RbKMg2BiSb (Amm2)

RbKMg2BiSb was derived from RbKMg2Bi2 (P4mm) by replacing 50% of the Bi by Sb in an ordered pattern, then rearranging the Sb and Bi atoms into a pattern of space group Amm2.

Method
The geometry is from PBEsol (VASP, 450 eV cutoff) under symmetry constraints. Single-point runs followed with the hybrid HSE06 (VASP) and r2SCAN (VASP). Values from the machine-learned potential SevenNet-0 follow a separate relaxation.

Computing times, on virtual CPUs of a shared Intel Xeon server
Method | k-points | One run
PBEsol (VASP) | 2×3×3 | 3.4 min on 6 CPUs
r2SCAN (VASP) | 2×3×3 | 8.8 min on 4 CPUs
rMS-RPBEl (VASP) | 2×3×3 | 6.7 min on 4 CPUs
HSE06 (VASP) | 1×2×2 | 3.9 min on 12 CPUs
B1WC (VASP) | 1×2×2 | 2.9 min on 12 CPUs
SevenNet-0 | n/a | under 1 s on 1 CPU
One run is the wall time to compute the 24-atom cell from scratch, at fixed geometry with those k-points, plus any analysis of its bands, orbitals and charges, which differs between methods.

Spin-orbit coupling is left out of the properties listed below, though the crystal holds Bi and Sb.

Structure
data_RbKMg2BiSb
_symmetry_space_group_name_H-M 'Amm2'
_symmetry_Int_Tables_number 38
_cell_length_a 9.75
_cell_length_b 9.71
_cell_length_c 16.86
_cell_angle_alpha 90
_cell_angle_beta 90
_cell_angle_gamma 90
loop_
_atom_site_label
_atom_site_fract_x
_atom_site_fract_y
_atom_site_fract_z
Mg1 0.2482 0.251 0.4253
Mg2 0 0 0.4253
Mg3 0.5 0 0.9252
Mg4 0 0 0.9254
Mg5 0.5 0 0.425
K1 0.2463 0 0.0961
K2 0.2465 0 0.5964
Rb1 0.5 0.254 0.2494
Rb2 0 0.254 0.2471
Sb1 0 0.2501 0.023
Bi1 0.5 0.2501 0.0272
Sb2 0.2494 0 0.8286
Bi2 0.2494 0 0.3237

Properties
Band gap (eV): PBEsol gives 0.77, HSE06 gives 1.39, r2SCAN gives 1.34
Formation energy (eV/atom): PBEsol gives −0.535, SevenNet-0 gives −0.540
Volume per atom (Å³): PBEsol gives 33.25, SevenNet-0 gives 35.62
Bulk modulus (GPa): SevenNet-0 gives 17
Harmonic-mean electron mass (m_e): PBEsol gives 0.095, r2SCAN gives 0.134

In PBEsol the gap is nearly direct in this ordered cell; the valence edge is mainly Bi p and Sb p; the conduction edge is mainly Bi s and Sb s.

Stability
At 0 K, SevenNet-0 finds no imaginary vibration at the zone centre.